Relaxed structures: BeZn2Te3

In BeZn2Te3 at 1 GPa, every Te atom was replaced by S or Se. Each began in the structure of BeZn2Te3, and the atoms and the lattice relaxed at 1 GPa within its symmetry.

BeZn2Te3 (P3m1), at 1 GPa, relaxed in r2SCAN (our DFT code):
{"group": "P3m1", "cell": {"a": 4.193, "c": 10.293}, "sites": [["Be", "1a", 0, 0, 0.5002], ["Te", "1a", 0, 0, 0.7364], ["Te", "1b", "1/3", "2/3", 0.0821], ["Te", "1c", "2/3", "1/3", 0.4291], ["Zn", "1b", "1/3", "2/3", 0.8281], ["Zn", "1c", "2/3", "1/3", 0.1741]]}

BeZn2Te3 (P3m1), at 1 GPa, relaxed in PBEsol+U+D3(BJ)-ATM (our DFT code):
{"group": "P3m1", "cell": {"a": 4.121, "c": 10.137}, "sites": [["Be", "1a", 0, 0, 0.499], ["Te", "1a", 0, 0, 0.7346], ["Te", "1b", "1/3", "2/3", 0.0819], ["Te", "1c", "2/3", "1/3", 0.4307], ["Zn", "1b", "1/3", "2/3", 0.8282], ["Zn", "1c", "2/3", "1/3", 0.1756]]}

BeZn2Te3 (P3m1), at 1 GPa, relaxed in r2SCAN+D4 (VASP):
{"group": "P3m1", "cell": {"a": 4.175, "c": 10.254}, "sites": [["Be", "1a", 0, 0, 0.4999], ["Te", "1a", 0, 0, 0.7364], ["Te", "1b", "1/3", "2/3", 0.0821], ["Te", "1c", "2/3", "1/3", 0.429], ["Zn", "1b", "1/3", "2/3", 0.8286], ["Zn", "1c", "2/3", "1/3", 0.1739]]}

BeZn2Te3 (P3m1), at 1 GPa, relaxed in HISS (our DFT code):
{"group": "P3m1", "cell": {"a": 4.182, "c": 10.281}, "sites": [["Be", "1a", 0, 0, 0.5003], ["Te", "1a", 0, 0, 0.7356], ["Te", "1b", "1/3", "2/3", 0.082], ["Te", "1c", "2/3", "1/3", 0.4296], ["Zn", "1b", "1/3", "2/3", 0.8279], ["Zn", "1c", "2/3", "1/3", 0.1746]]}

BeZn2S3 (P3m1), at 1 GPa, relaxed in r2SCAN (our DFT code):
{"group": "P3m1", "cell": {"a": 3.676, "c": 9.05}, "sites": [["Be", "1a", 0, 0, 0.5017], ["S", "1a", 0, 0, 0.7319], ["S", "1b", "1/3", "2/3", 0.081], ["S", "1c", "2/3", "1/3", 0.4324], ["Zn", "1b", "1/3", "2/3", 0.8264], ["Zn", "1c", "2/3", "1/3", 0.1766]]}

BeZn2S3 (P3m1), at 1 GPa, relaxed in PBEsol (VASP):
{"group": "P3m1", "cell": {"a": 3.655, "c": 8.997}, "sites": [["Be", "1a", 0, 0, 0.5008], ["S", "1a", 0, 0, 0.7315], ["S", "1b", "1/3", "2/3", 0.0811], ["S", "1c", "2/3", "1/3", 0.4331], ["Zn", "1b", "1/3", "2/3", 0.8264], ["Zn", "1c", "2/3", "1/3", 0.1771]]}

BeZn2S3 (P3m1), at 1 GPa, relaxed in PBEsol+U+D3(BJ)-ATM (our DFT code):
{"group": "P3m1", "cell": {"a": 3.634, "c": 8.968}, "sites": [["Be", "1a", 0, 0, 0.5005], ["S", "1a", 0, 0, 0.7302], ["S", "1b", "1/3", "2/3", 0.0809], ["S", "1c", "2/3", "1/3", 0.434], ["Zn", "1b", "1/3", "2/3", 0.8264], ["Zn", "1c", "2/3", "1/3", 0.178]]}

BeZn2S3 (P3m1), at 1 GPa, relaxed in r2SCAN+D4 (VASP):
{"group": "P3m1", "cell": {"a": 3.662, "c": 9.022}, "sites": [["Be", "1a", 0, 0, 0.5015], ["S", "1a", 0, 0, 0.7317], ["S", "1b", "1/3", "2/3", 0.0809], ["S", "1c", "2/3", "1/3", 0.4325], ["Zn", "1b", "1/3", "2/3", 0.8264], ["Zn", "1c", "2/3", "1/3", 0.177]]}

BeZn2S3 (P3m1), at 1 GPa, relaxed in TM (VASP):
{"group": "P3m1", "cell": {"a": 3.652, "c": 9.063}, "sites": [["Be", "1a", 0, 0, 0.5005], ["S", "1a", 0, 0, 0.7295], ["S", "1b", "1/3", "2/3", 0.0803], ["S", "1c", "2/3", "1/3", 0.433], ["Zn", "1b", "1/3", "2/3", 0.8274], ["Zn", "1c", "2/3", "1/3", 0.1793]]}

BeZn2S3 (P3m1), at 1 GPa, relaxed in HSE06 (our DFT code):
{"group": "P3m1", "cell": {"a": 3.687, "c": 9.09}, "sites": [["Be", "1a", 0, 0, 0.502], ["S", "1a", 0, 0, 0.7305], ["S", "1b", "1/3", "2/3", 0.0808], ["S", "1c", "2/3", "1/3", 0.4336], ["Zn", "1b", "1/3", "2/3", 0.8258], ["Zn", "1c", "2/3", "1/3", 0.1774]]}

BeZn2S3 (P3m1), at 1 GPa, relaxed in HISS (our DFT code):
{"group": "P3m1", "cell": {"a": 3.672, "c": 9.043}, "sites": [["Be", "1a", 0, 0, 0.502], ["S", "1a", 0, 0, 0.7313], ["S", "1b", "1/3", "2/3", 0.081], ["S", "1c", "2/3", "1/3", 0.4329], ["Zn", "1b", "1/3", "2/3", 0.826], ["Zn", "1c", "2/3", "1/3", 0.1769]]}

BeZn2Se3 (P3m1), at 1 GPa, relaxed in r2SCAN (our DFT code):
{"group": "P3m1", "cell": {"a": 3.872, "c": 9.524}, "sites": [["Be", "1a", 0, 0, 0.501], ["Se", "1a", 0, 0, 0.7334], ["Se", "1b", "1/3", "2/3", 0.0814], ["Se", "1c", "2/3", "1/3", 0.4314], ["Zn", "1b", "1/3", "2/3", 0.827], ["Zn", "1c", "2/3", "1/3", 0.1759]]}

BeZn2Se3 (P3m1), at 1 GPa, relaxed in PBEsol (VASP):
{"group": "P3m1", "cell": {"a": 3.852, "c": 9.478}, "sites": [["Be", "1a", 0, 0, 0.5002], ["Se", "1a", 0, 0, 0.7328], ["Se", "1b", "1/3", "2/3", 0.0814], ["Se", "1c", "2/3", "1/3", 0.4322], ["Zn", "1b", "1/3", "2/3", 0.827], ["Zn", "1c", "2/3", "1/3", 0.1764]]}

BeZn2Se3 (P3m1), at 1 GPa, relaxed in PBEsol+U+D3(BJ)-ATM (our DFT code):
{"group": "P3m1", "cell": {"a": 3.821, "c": 9.422}, "sites": [["Be", "1a", 0, 0, 0.4997], ["Se", "1a", 0, 0, 0.7316], ["Se", "1b", "1/3", "2/3", 0.0813], ["Se", "1c", "2/3", "1/3", 0.433], ["Zn", "1b", "1/3", "2/3", 0.827], ["Zn", "1c", "2/3", "1/3", 0.1773]]}

BeZn2Se3 (P3m1), at 1 GPa, relaxed in r2SCAN+D4 (VASP):
{"group": "P3m1", "cell": {"a": 3.858, "c": 9.492}, "sites": [["Be", "1a", 0, 0, 0.5007], ["Se", "1a", 0, 0, 0.7333], ["Se", "1b", "1/3", "2/3", 0.0814], ["Se", "1c", "2/3", "1/3", 0.4315], ["Zn", "1b", "1/3", "2/3", 0.8273], ["Zn", "1c", "2/3", "1/3", 0.1758]]}

BeZn2Se3 (P3m1), at 1 GPa, relaxed in HSE06 (our DFT code):
{"group": "P3m1", "cell": {"a": 3.882, "c": 9.564}, "sites": [["Be", "1a", 0, 0, 0.5012], ["Se", "1a", 0, 0, 0.732], ["Se", "1b", "1/3", "2/3", 0.0812], ["Se", "1c", "2/3", "1/3", 0.4326], ["Zn", "1b", "1/3", "2/3", 0.8264], ["Zn", "1c", "2/3", "1/3", 0.1766]]}

BeZn2Se3 (P3m1), at 1 GPa, relaxed in HISS (our DFT code):
{"group": "P3m1", "cell": {"a": 3.865, "c": 9.513}, "sites": [["Be", "1a", 0, 0, 0.5012], ["Se", "1a", 0, 0, 0.7329], ["Se", "1b", "1/3", "2/3", 0.0814], ["Se", "1c", "2/3", "1/3", 0.4319], ["Zn", "1b", "1/3", "2/3", 0.8267], ["Zn", "1c", "2/3", "1/3", 0.1761]]}
